Computed properties of BaCuHfO4 (I4mm)

The starting structure is that of La2CuO4 (I4/mmm), with La replaced by equal parts of Ba and Hf in one ordered arrangement.

VASP relaxed the cell in PBEsol, with PBE PAW potentials (O, Cu, Ba_sv, Hf_pv), a 520 eV cutoff, Gaussian smearing of 0.1 eV. A copy was also relaxed with the machine-learned potential PET-OMat-S.

Computing times, on virtual CPUs of a shared server
Method | k-points | One run
PBEsol (VASP) | 11×11×11 | 2.3 min on 2 CPUs
PET-OMat-S | n/a | under 1 s on 1 CPU
One run is the wall time to compute the 7-atom cell from scratch, at fixed geometry with those k-points, plus any analysis of its bands, orbitals and charges, which differs between methods.

A machine-learned potential finds that this structure, once disturbed, distorts and gains at least 67 meV per atom. The density of states is a broadened average over interpolated bands, and can be 20% or more from the value at the Fermi level itself. The orbitals' densities at the program's own Fermi level add up to more than the PBEsol density of states. Two such values in three are over 10% too low, and some by half.

The crystal is tetragonal (I4mm). Its primitive cell in fractional coordinates:
a, b, c = 3.776, 3.776, 6.983 Å; α, β, γ = 105.69°, 74.31°, 90°
O 0.978 0.522 0.044
O 0.478 0.022 0.044
O 0.7818 0.7182 0.4365
O 0.2818 0.2182 0.4365
Cu 0.9802 0.0198 0.0396
Ba 0.647 0.353 0.706
Hf 0.3533 0.6467 0.2934

Method | Formation energy (eV/atom) | Volume per atom (Å³) | Density of states at E_F (states/eV per atom)
PBEsol | −2.379 | 13.15 | 0.10
PET-OMat-S | n/a | 13.66 | n/a

It has no band gap in PBEsol, and the states at the Fermi level are mainly Cu d and O p.

At 0 K, PET-OMat-S finds it unstable, with imaginary vibration at the zone centre (down to 68i cm⁻¹).